Relaxed structures: SrMg2PtSi

Films of SrMg2PtSi with (100) faces were cut to different thicknesses. Each has the bulk's composition, and bare surfaces. Indices refer to the conventional cell of the ordered crystal (I4mm). The in-plane lattice was held at the bulk's, and all atoms relaxed.

SrMg2PtSi (I4mm), relaxed in PBEsol:
{"group": "I4mm", "cell": {"a": 4.418, "c": 11.157}, "sites": [["Mg", "4b", 0, 0.5, 0.2524], ["Pt", "2a", 0, 0, 0.6121], ["Si", "2a", 0, 0, 0.4011], ["Sr", "2a", 0, 0, 0.0003]]}

SrMg2PtSi (I4mm), relaxed in r2SCAN+D3(BJ):
{"group": "I4mm", "cell": {"a": 4.42, "c": 11.11}, "sites": [["Mg", "4b", 0, 0.5, 0.2531], ["Pt", "2a", 0, 0, 0.6125], ["Si", "2a", 0, 0, 0.3994], ["Sr", "2a", 0, 0, 0]]}

The (100) surface of SrMg2PtSi (I4mm), 4.4 Å film, relaxed in r2SCAN:
10
Lattice="4.4569 0 0 0 11.1543 0 0 0 15.2091" pbc="T T F"
Mg 0 1.961 5.943
Sr 2.228 6.23 6.057
Si 2.228 0.676 6.818
Pt 0 4.413 7.014
Mg 2.228 3.248 7.534
Mg 0 8.825 7.675
Pt 2.228 9.99 8.195
Si 0 6.253 8.391
Sr 0 0.653 9.152
Mg 2.228 7.538 9.267

The (100) surface of SrMg2PtSi (I4mm), 4.4 Å film, relaxed in PBEsol:
10
Lattice="4.4181 0 0 0 11.1571 0 0 0 15.2091" pbc="T T F"
Mg 0 2.034 5.93
Sr 2.209 6.164 6.132
Si 2.209 0.696 6.752
Pt 0 4.41 7.121
Mg 0 8.807 7.53
Mg 2.209 3.229 7.679
Pt 2.209 9.989 8.088
Si 0 6.274 8.457
Sr 0 0.585 9.077
Mg 2.209 7.613 9.279

The (100) surface of SrMg2PtSi (I4mm), 4.4 Å film, relaxed in r2SCAN+D3(BJ):
10
Lattice="4.4205 0 0 0 11.1095 0 0 0 15.2091" pbc="T T F"
Mg 0 1.947 5.932
Sr 2.21 6.213 6.038
Si 2.21 0.667 6.82
Pt 0 4.398 6.99
Mg 2.21 3.237 7.543
Mg 0 8.792 7.666
Pt 2.21 9.953 8.219
Si 0 6.222 8.39
Sr 0 0.659 9.171
Mg 2.21 7.502 9.277

The (100) surface of SrMg2PtSi (I4mm), 6.6 Å film, relaxed in r2SCAN:
15
Lattice="4.4569 0 0 0 11.1543 0 0 0 17.4182" pbc="T T F"
Mg 0 8.517 6.317
Pt 2.228 9.875 6.539
Mg 0 2.522 6.726
Sr 2.228 5.643 6.676
Si 2.228 1.026 6.77
Mg 2.228 2.867 8.709
Pt 0 4.424 8.709
Si 0 6.825 8.709
Mg 2.228 8.401 8.709
Sr 0 10.943 8.709
Si 2.228 1.026 10.648
Mg 0 2.522 10.693
Sr 2.228 5.643 10.742
Pt 2.228 9.875 10.88
Mg 0 8.517 11.101

The (100) surface of SrMg2PtSi (I4mm), 6.6 Å film, relaxed in PBEsol:
15
Lattice="4.4181 0 0 0 11.1571 0 0 0 17.4182" pbc="T T F"
Mg 0 8.495 6.321
Pt 2.209 9.88 6.567
Sr 2.209 5.655 6.71
Mg 0 2.541 6.767
Si 2.209 1.009 6.853
Mg 2.209 2.919 8.709
Pt 0 4.453 8.709
Si 0 6.832 8.709
Mg 2.209 8.389 8.709
Sr 0 10.895 8.709
Si 2.209 1.009 10.565
Mg 0 2.541 10.651
Sr 2.209 5.655 10.708
Pt 2.209 9.88 10.851
Mg 0 8.495 11.097

The (100) surface of SrMg2PtSi (I4mm), 6.6 Å film, relaxed in r2SCAN+D3(BJ):
15
Lattice="4.4205 0 0 0 11.1095 0 0 0 17.4182" pbc="T T F"
Mg 0 8.477 6.334
Pt 2.21 9.843 6.538
Si 2.21 1.041 6.711
Mg 0 2.522 6.681
Sr 2.21 5.604 6.675
Mg 2.21 2.816 8.709
Pt 0 4.387 8.709
Si 0 6.788 8.709
Mg 2.21 8.371 8.709
Sr 0 10.934 8.709
Si 2.21 1.041 10.707
Mg 0 2.522 10.737
Sr 2.21 5.604 10.744
Pt 2.21 9.843 10.881
Mg 0 8.477 11.085

The (100) surface of SrMg2PtSi (I4mm), 8.8 Å film, relaxed in r2SCAN:
20
Lattice="4.4569 0 0 0 11.1543 0 0 0 19.6273" pbc="T T F"
Mg 0 2.492 6.506
Mg 0 8.634 6.481
Si 2.228 1.12 6.584
Sr 2.228 5.507 6.604
Pt 2.228 9.963 6.669
Si 0 6.684 8.496
Pt 0 4.286 8.552
Mg 2.228 2.731 8.744
Mg 2.228 8.378 8.741
Sr 0 11.147 8.835
Sr 2.228 5.57 10.792
Mg 0 2.801 10.886
Mg 0 8.308 10.883
Si 2.228 1.107 11.131
Pt 2.228 9.863 11.075
Pt 0 4.386 12.958
Si 0 6.697 13.043
Sr 0 11.084 13.023
Mg 2.228 3.057 13.147
Mg 2.228 8.069 13.121

The (100) surface of SrMg2PtSi (I4mm), 8.8 Å film, relaxed in PBEsol:
20
Lattice="4.4181 0 0 0 11.1571 0 0 0 19.6273" pbc="T T F"
Mg 0 2.529 6.497
Mg 0 8.608 6.504
Si 2.209 1.095 6.58
Sr 2.209 5.533 6.652
Pt 2.209 9.957 6.709
Pt 0 4.305 8.545
Si 0 6.686 8.541
Mg 2.209 2.734 8.727
Mg 2.209 8.376 8.784
Sr 0 11.135 8.824
Mg 0 2.797 10.844
Sr 2.209 5.557 10.803
Mg 0 8.313 10.901
Si 2.209 1.108 11.086
Pt 2.209 9.883 11.082
Pt 0 4.378 12.918
Si 0 6.673 13.047
Sr 0 11.112 12.975
Mg 2.209 3.029 13.124
Mg 2.209 8.108 13.13

The (100) surface of SrMg2PtSi (I4mm), 8.8 Å film, relaxed in r2SCAN+D3(BJ):
20
Lattice="4.4205 0 0 0 11.1095 0 0 0 19.6273" pbc="T T F"
Mg 0 2.498 6.511
Mg 0 8.585 6.488
Si 2.21 1.121 6.585
Sr 2.21 5.488 6.605
Pt 2.21 9.923 6.676
Si 0 6.661 8.507
Pt 0 4.267 8.564
Mg 2.21 8.34 8.744
Mg 2.21 2.716 8.751
Sr 0 11.101 8.836
Sr 2.21 5.546 10.791
Mg 0 2.785 10.883
Mg 0 8.27 10.877
Si 2.21 1.106 11.12
Pt 2.21 9.821 11.063
Pt 0 4.368 12.951
Si 0 6.675 13.042
Sr 0 11.043 13.022
Mg 2.21 3.03 13.139
Mg 2.21 8.053 13.117

The (100) surface of SrMg2PtSi (I4mm), 11.0 Å film, relaxed in r2SCAN:
25
Lattice="4.4569 0 0 0 11.1543 0 0 0 21.8363" pbc="T T F"
Si 2.228 1.096 6.471
Mg 0 2.523 6.476
Mg 0 8.589 6.509
Sr 2.228 5.544 6.66
Pt 2.228 9.944 6.663
Pt 0 4.288 8.55
Mg 2.228 2.738 8.683
Si 0 6.666 8.675
Mg 2.228 8.339 8.742
Sr 0 0 8.759
Si 2.228 1.166 10.918
Mg 0 2.822 10.918
Sr 2.228 5.551 10.918
Mg 0 8.341 10.918
Pt 2.228 9.924 10.918
Sr 0 0 13.077
Mg 2.228 8.339 13.094
Mg 2.228 2.738 13.153
Si 0 6.666 13.162
Pt 0 4.288 13.286
Sr 2.228 5.544 15.176
Pt 2.228 9.944 15.173
Mg 0 8.589 15.327
Si 2.228 1.096 15.365
Mg 0 2.523 15.361

The (100) surface of SrMg2PtSi (I4mm), 11.0 Å film, relaxed in PBEsol:
25
Lattice="4.4181 0 0 0 11.1571 0 0 0 21.8363" pbc="T T F"
Si 2.209 1.076 6.489
Mg 0 2.562 6.491
Mg 0 8.567 6.536
Sr 2.209 5.556 6.719
Pt 2.209 9.945 6.706
Pt 0 4.297 8.566
Mg 2.209 2.743 8.697
Si 0 6.658 8.717
Mg 2.209 8.335 8.774
Sr 0 11.144 8.77
Si 2.209 1.163 10.918
Mg 0 2.83 10.918
Sr 2.209 5.549 10.918
Mg 0 8.352 10.918
Pt 2.209 9.945 10.918
Mg 2.209 2.743 13.139
Si 0 6.658 13.119
Mg 2.209 8.335 13.062
Sr 0 11.144 13.066
Pt 0 4.297 13.27
Sr 2.209 5.556 15.117
Pt 2.209 9.945 15.13
Si 2.209 1.076 15.347
Mg 0 2.562 15.345
Mg 0 8.567 15.3

The (100) surface of SrMg2PtSi (I4mm), 11.0 Å film, relaxed in r2SCAN+D3(BJ):
25
Lattice="4.4205 0 0 0 11.1095 0 0 0 21.8363" pbc="T T F"
Si 2.21 1.097 6.473
Mg 0 2.531 6.48
Mg 0 8.539 6.527
Sr 2.21 5.525 6.667
Pt 2.21 9.904 6.678
Pt 0 4.269 8.565
Mg 2.21 2.721 8.692
Si 0 6.642 8.692
Sr 0 0 8.767
Mg 2.21 8.303 8.755
Si 2.21 1.166 10.918
Mg 0 2.807 10.918
Sr 2.21 5.524 10.918
Mg 0 8.303 10.918
Pt 2.21 9.886 10.918
Sr 0 0 13.07
Mg 2.21 2.721 13.144
Si 0 6.642 13.145
Mg 2.21 8.303 13.081
Pt 0 4.269 13.271
Sr 2.21 5.525 15.169
Pt 2.21 9.904 15.158
Mg 0 8.539 15.309
Si 2.21 1.097 15.364
Mg 0 2.531 15.357
